Relaxed structures: Rb2CsScF6

In Rb2CsScF6, every Rb atom was replaced by Na or Tl. Each began in the structure of Rb2CsScF6, and the atoms and the lattice relaxed within its symmetry.

Rb2CsScF6 (I4/m), unstable to distortion according to a learned potential, relaxed in LDA (CP2K):
{"group": "I4/m", "cell": {"a": 6.314, "c": 9.51}, "sites": [["Cs", "2b", 0, 0, 0.5], ["F", "4e", 0, 0, 0.2108], ["F", "8h", 0.1035, 0.2972, 0], ["Rb", "4d", 0, 0.5, 0.25], ["Sc", "2a", 0, 0, 0]]}

Na2CsScF6 (I4/m), unstable to distortion according to a learned potential, relaxed in PBEsol (Quantum ESPRESSO):
{"group": "I4/m", "cell": {"a": 6.304, "c": 9.188}, "sites": [["Cs", "2b", 0, 0, 0.5], ["F", "4e", 0, 0, 0.2159], ["F", "8h", 0.0829, 0.6914, 0], ["Na", "4d", 0, 0.5, 0.25], ["Sc", "2a", 0, 0, 0]]}

Na2CsScF6 (I4/m), unstable to distortion according to a learned potential, relaxed in LDA (CP2K):
{"group": "I4/m", "cell": {"a": 6.142, "c": 9.103}, "sites": [["Cs", "2b", 0, 0, 0.5], ["F", "4e", 0, 0, 0.2156], ["F", "8h", 0.0796, 0.3133, 0], ["Na", "4d", 0, 0.5, 0.25], ["Sc", "2a", 0, 0, 0]]}

Tl2CsScF6 (I4/m), unstable to distortion according to a learned potential, relaxed in PBEsol (Quantum ESPRESSO):
{"group": "I4/m", "cell": {"a": 6.437, "c": 9.546}, "sites": [["Cs", "2b", 0, 0, 0.5], ["F", "4e", 0, 0, 0.2109], ["F", "8h", 0.1009, 0.7034, 0], ["Sc", "2a", 0, 0, 0], ["Tl", "4d", 0, 0.5, 0.25]]}

Tl2CsScF6 (I4/m), unstable to distortion according to a learned potential, relaxed in LDA (CP2K):
{"group": "I4/m", "cell": {"a": 6.289, "c": 9.478}, "sites": [["Cs", "2b", 0, 0, 0.5], ["F", "4e", 0, 0, 0.2107], ["F", "8h", 0.0944, 0.698, 0], ["Sc", "2a", 0, 0, 0], ["Tl", "4d", 0, 0.5, 0.25]]}
